Relaxed structures: LiOsO3

Biaxial strain was applied to LiOsO3 in the (0001) plane. Positive strain is tensile. Indices refer to the conventional cell of the ordered crystal (R-3c). The atoms and the rest of the lattice relaxed, so that the only stress is the imposed one.

LiOsO3 (R-3c), relaxed in r2SCAN (our DFT code):
{"group": "R-3c", "cell": {"a": 5.091, "c": 13.06}, "sites": [["Li", "6a", 0, 0, 0.25], ["O", "18e", 0, 0.3735, 0.75], ["Os", "6b", 0, 0, 0]]}

LiOsO3 (R-3c), relaxed in r2SCAN+SOC (our DFT code):
{"group": "R-3c", "cell": {"a": 5.089, "c": 13.11}, "sites": [["Li", "6a", 0, 0, 0.25], ["O", "18e", 0, 0.3739, 0.25], ["Os", "6b", 0, 0, 0]]}

LiOsO3 (R-3c), -3% biaxial strain in the (0001) plane, relaxed in r2SCAN (our DFT code):
{"group": "R-3c", "cell": {"a": 4.938, "c": 13.541}, "sites": [["Li", "6a", 0, 0, 0.25], ["O", "18e", 0, 0.3712, 0.75], ["Os", "6b", 0, 0, 0]]}

LiOsO3 (R-3c), -3% biaxial strain in the (0001) plane, relaxed in PBEsol (Quantum ESPRESSO):
{"group": "R-3c", "cell": {"a": 4.943, "c": 13.518}, "sites": [["Li", "6a", 0, 0, 0.25], ["O", "18e", 0, 0.3715, 0.25], ["Os", "6b", 0, 0, 0]]}

LiOsO3 (R-3c), -1.5% biaxial strain in the (0001) plane, relaxed in r2SCAN (our DFT code):
{"group": "R-3c", "cell": {"a": 5.014, "c": 13.295}, "sites": [["Li", "6a", 0, 0, 0.25], ["O", "18e", 0, 0.3721, 0.75], ["Os", "6b", 0, 0, 0]]}

LiOsO3 (R-3c), -1.5% biaxial strain in the (0001) plane, relaxed in PBEsol (Quantum ESPRESSO):
{"group": "R-3c", "cell": {"a": 5.019, "c": 13.26}, "sites": [["Li", "6a", 0, 0, 0.25], ["O", "18e", 0, 0.3722, 0.25], ["Os", "6b", 0, 0, 0]]}

LiOsO3 (R-3c), +1.5% biaxial strain in the (0001) plane, relaxed in r2SCAN (our DFT code):
{"group": "R-3c", "cell": {"a": 5.167, "c": 12.838}, "sites": [["Li", "6a", 0, 0, 0.25], ["O", "18e", 0, 0.3755, 0.25], ["Os", "6b", 0, 0, 0]]}

LiOsO3 (R-3c), +1.5% biaxial strain in the (0001) plane, relaxed in PBEsol (Quantum ESPRESSO):
{"group": "R-3c", "cell": {"a": 5.172, "c": 12.779}, "sites": [["Li", "6a", 0, 0, 0.25], ["O", "18e", 0, 0.3753, 0.25], ["Os", "6b", 0, 0, 0]]}

LiOsO3 (R-3c), +3% biaxial strain in the (0001) plane, relaxed in r2SCAN (our DFT code):
{"group": "R-3c", "cell": {"a": 5.243, "c": 12.63}, "sites": [["Li", "6a", 0, 0, 0.25], ["O", "18e", 0, 0.3781, 0.75], ["Os", "6b", 0, 0, 0]]}

LiOsO3 (R-3c), +3% biaxial strain in the (0001) plane, relaxed in PBEsol (Quantum ESPRESSO):
{"group": "R-3c", "cell": {"a": 5.249, "c": 12.56}, "sites": [["Li", "6a", 0, 0, 0.25], ["O", "18e", 0, 0.3778, 0.75], ["Os", "6b", 0, 0, 0]]}

LiOsO3 (R-3c), +3% biaxial strain in the (0001) plane, relaxed in r2SCAN+SOC (our DFT code):
{"group": "R-3c", "cell": {"a": 5.242, "c": 12.687}, "sites": [["Li", "6a", 0, 0, 0.25], ["O", "18e", 0, 0.3787, 0.75], ["Os", "6b", 0, 0, 0]]}

LiOsO3 (R-3c), +3% biaxial strain in the (0001) plane, other dimensions held, relaxed in r2SCAN (our DFT code):
{"group": "R-3c", "cell": {"a": 5.243, "c": 13.06}, "sites": [["Li", "6a", 0, 0, 0.25], ["O", "18e", 0, 0.3831, 0.75], ["Os", "6b", 0, 0, 0]]}

LiOsO3 (R-3c), +3% biaxial strain in the (0001) plane, other dimensions held, relaxed in PBEsol (Quantum ESPRESSO):
{"group": "R-3c", "cell": {"a": 5.249, "c": 13.012}, "sites": [["Li", "6a", 0, 0, 0.25], ["O", "18e", 0, 0.3832, 0.75], ["Os", "6b", 0, 0, 0]]}
